Relaxed structures: Ba3O2

Films of Ba3O2 with (110) faces were cut to different thicknesses. Each has the bulk's composition, and bare surfaces. The in-plane lattice was held at the bulk's, and all atoms relaxed.

Ba3O2 (I41md), relaxed in PBEsol (VASP):
{"group": "I4_1md", "cell": {"a": 7.729, "c": 11.931}, "sites": [["Ba", "4a", 0, 0, 0.7477], ["Ba", "8b", 0, 0.2355, 0.4386], ["O", "8b", 0, 0.2857, 0.6479]]}

The (110) surface of Ba3O2 (I41md), 5.5 Å film, relaxed in r2SCAN (VASP):
10
Lattice="8.2147 -0.0311 0 -0.7478 8.1806 0 0 0 18.3071" pbc="T T F"
O 6.151 2.267 6.798
Ba 4.895 4.199 7.009
Ba 5.118 0.227 7.228
Ba 7.822 2.453 8.568
O 6.22 4.403 9.086
O 6.594 0.313 9.221
Ba 7.449 6.543 9.739
Ba 4.744 4.317 11.079
Ba 5.269 0.109 11.298
O 5.777 6.357 11.509

The (110) surface of Ba3O2 (I41md), 5.5 Å film, relaxed in PBEsol (VASP):
10
Lattice="8.0904 -0.0002 0 -0.7061 8.0595 0 0 0 18.3071" pbc="T T F"
O 6.094 2.276 6.819
Ba 4.789 4.156 7.089
Ba 5.047 0.253 7.211
Ba 7.727 2.434 8.583
O 6.142 4.346 9.119
O 6.496 0.316 9.188
Ba 7.374 6.464 9.724
Ba 4.694 4.283 11.096
Ba 5.143 0.126 11.218
O 5.741 6.305 11.488

The (110) surface of Ba3O2 (I41md), 8.2 Å film, relaxed in r2SCAN (VASP):
15
Lattice="8.2147 -0.0311 0 -0.7478 8.1806 0 0 0 21.0398" pbc="T T F"
Ba 4.114 8.07 6.609
O 5.194 2.088 7.135
Ba 3.863 3.793 8.097
Ba 7.187 2.094 8.579
O 5.47 7.819 8.703
Ba 7.369 6.195 9.092
O 5.904 4.128 9.443
Ba 3.755 7.803 10.52
O 7.603 5.983 11.596
Ba 5.672 4.342 11.948
O 3.889 6.093 12.337
Ba 1.527 4.913 12.461
Ba -0.456 8.076 12.943
O 1.359 6.899 13.905
Ba 3.52 7.422 14.431

The (110) surface of Ba3O2 (I41md), 8.2 Å film, relaxed in PBEsol (VASP):
15
Lattice="8.0904 -0.0002 0 -0.7061 8.0595 0 0 0 21.0398" pbc="T T F"
Ba 4.071 7.971 6.661
O 5.135 2.093 7.18
Ba 3.815 3.776 8.144
Ba 7.105 2.08 8.605
O 5.417 7.73 8.731
Ba 7.292 6.123 9.097
O 5.843 4.087 9.468
Ba 3.705 7.724 10.52
O 7.514 5.912 11.572
Ba 5.613 4.291 11.943
O 3.849 6.018 12.309
Ba 1.534 4.83 12.435
Ba -0.443 7.959 12.896
O 1.349 6.792 13.86
Ba 3.491 7.338 14.378

The (110) surface of Ba3O2 (I41md), 10.9 Å film, relaxed in r2SCAN (VASP):
20
Lattice="8.2147 -0.0311 0 -0.7478 8.1806 0 0 0 23.7725" pbc="T T F"
Ba 4.932 0.216 6.654
O 5.406 2.427 7.037
Ba 4.159 4.228 7.887
Ba 7.366 2.396 8.515
O 5.547 8.143 8.726
Ba 7.515 6.61 9.108
O 6.154 4.481 9.338
Ba 4.613 -0.003 10.649
O -0.389 6.229 11.647
Ba 5.774 4.673 11.826
Ba 1.666 4.689 11.947
O 3.718 6.214 12.125
Ba 0.506 0.012 13.123
O 2.046 4.496 14.435
Ba 3.407 6.626 14.664
O 1.44 8.158 15.046
Ba 3.258 2.411 15.257
Ba 0.051 4.244 15.885
O 1.299 2.443 16.736
Ba 0.825 0.232 17.119

The (110) surface of Ba3O2 (I41md), 10.9 Å film, relaxed in PBEsol (VASP):
20
Lattice="8.0904 -0.0002 0 -0.7061 8.0595 0 0 0 23.7725" pbc="T T F"
Ba 4.832 0.233 6.749
O 5.351 2.425 7.096
Ba 4.1 4.195 7.958
Ba 7.283 2.377 8.559
O 6.195 0 8.788
Ba 7.428 6.53 9.133
O 6.084 4.428 9.383
Ba 4.535 0.032 10.696
O -0.365 6.13 11.637
Ba 5.712 4.609 11.844
Ba 1.667 4.609 11.928
O 3.68 6.13 12.136
Ba 0.49 0.032 13.077
O 2.039 4.428 14.389
Ba 3.383 6.53 14.639
O 2.15 0 14.984
Ba 3.238 2.377 15.213
Ba 0.055 4.195 15.814
O 1.306 2.426 16.676
Ba 0.787 0.233 17.024
